Monoclinic In3Li5O4 from first principles

In3Li5O4 was modelled from In3Cu5O4 (Cm; itself made from Cu2O by substitution) by replacing Cu by Li.

The DFT code relaxed the cell in PBEsol, with the DFT code's soft PAW datasets, plane waves to 420 eV, Gaussian smearing of 0.1 eV. A copy was also relaxed with the machine-learned potential MACE-MPA-0.

Computing times, on virtual CPUs of a shared Intel Xeon (Granite Rapids) server
Method | k-points | One run
PBEsol | 7×7×3 | 2.3 min on 1 CPU
r2SCAN | 7×7×3 | 58 s on 1 CPU
HSE06+D3(BJ)-ATM | 4×4×2 | 4.6 min on 1 CPU
MACE-MPA-0 | n/a | under 1 s on 1 CPU
One run is the wall time to compute the 12-atom cell from scratch, at fixed geometry with those k-points, plus any analysis of its bands, orbitals and charges, which differs between methods.

An atom moved by 1.0 Å as the cell relaxed, so its bonds may not be those that it was built with. The cell's proportions changed by 29% as it relaxed. A machine-learned potential finds that this structure, once disturbed, distorts and gains at least 74 meV per atom. The density of states is a broadened average over interpolated bands, and can be 20% or more from the value at the Fermi level itself. The orbitals' densities at the program's own Fermi level add up to more than the PBEsol density of states. Two such values in three are over 10% too low, and some by half.

{"space_group": "Cm (No. 8)", "abc_angstrom": [6.22, 6.409, 8.376], "angles": [90, 91.01, 90], "sites": [["O", "2a", 0.5018, 0, 0.6591], ["O", "2a", 0.0028, 0, 0.7883], ["O", "2a", 0.4977, 0, 0.3165], ["O", "2a", 0.9969, 0, 0.4453], ["Li", "4b", 0.0034, 0.1974, 0.6293], ["Li", "2a", 0.721, 0, 0.8284], ["Li", "2a", 0.7019, 0, 0.4705], ["Li", "2a", 0.2959, 0, 0.4702], ["In", "2a", 0.2978, 0, 0.901], ["In", "4b", 0.4887, 0.2744, 0.181]]}

Property | Method and value
Formation energy (eV/atom) | PBEsol gives −1.290, MACE-MPA-0 gives −1.372
Volume per atom (Å³) | PBEsol gives 13.91, MACE-MPA-0 gives 14.83
Density of states within 0.4 eV of E_F (states/eV per atom) | PBEsol gives 0.10

It has no band gap in PBEsol, and the states at the Fermi level are mainly In p, O p and In s.

At 0 K, MACE-MPA-0 finds it unstable, with imaginary vibration at the zone centre (down to 77i cm⁻¹).